Relaxed structures: TiTe2

In TiTe2, every Ti atom was replaced by V, Mo or Hf. Each began in the structure of TiTe2, and the atoms and the lattice relaxed within its symmetry.

VTe2 (P63mc), spin-polarized, relaxed in r2SCAN+rVV10 (VASP):
{"group": "P6_3mc", "cell": {"a": 3.668, "c": 13.65}, "sites": [["Te", "2a", 0, 0, 0.1251], ["Te", "2b", "1/3", "2/3", 0.8752], ["V", "2b", "1/3", "2/3", 0.5]]}

HfTe2 (P63mc), relaxed in r2SCAN+rVV10 (VASP):
{"group": "P6_3mc", "cell": {"a": 3.977, "c": 13.776}, "sites": [["Hf", "2b", "1/3", "2/3", 0.4999], ["Te", "2a", 0, 0, 0.1268], ["Te", "2b", "1/3", "2/3", 0.8736]]}

MoTe2 (P63mc), held on the lattice of TiTe2, relaxed in r2SCAN+rVV10 (VASP):
{"group": "P6_3mc", "cell": {"a": 3.778, "c": 13.578}, "sites": [["Mo", "2b", "1/3", "2/3", 0.5002], ["Te", "2a", 0, 0, 0.1262], ["Te", "2b", "1/3", "2/3", 0.8739]]}

MoTe2 (P63mc), held on the lattice of TiTe2, relaxed in rev-vdW-DF2 (VASP):
{"group": "P6_3mc", "cell": {"a": 3.741, "c": 13.371}, "sites": [["Mo", "2b", "1/3", "2/3", 0.5002], ["Te", "2a", 0, 0, 0.1304], ["Te", "2b", "1/3", "2/3", 0.8697]]}
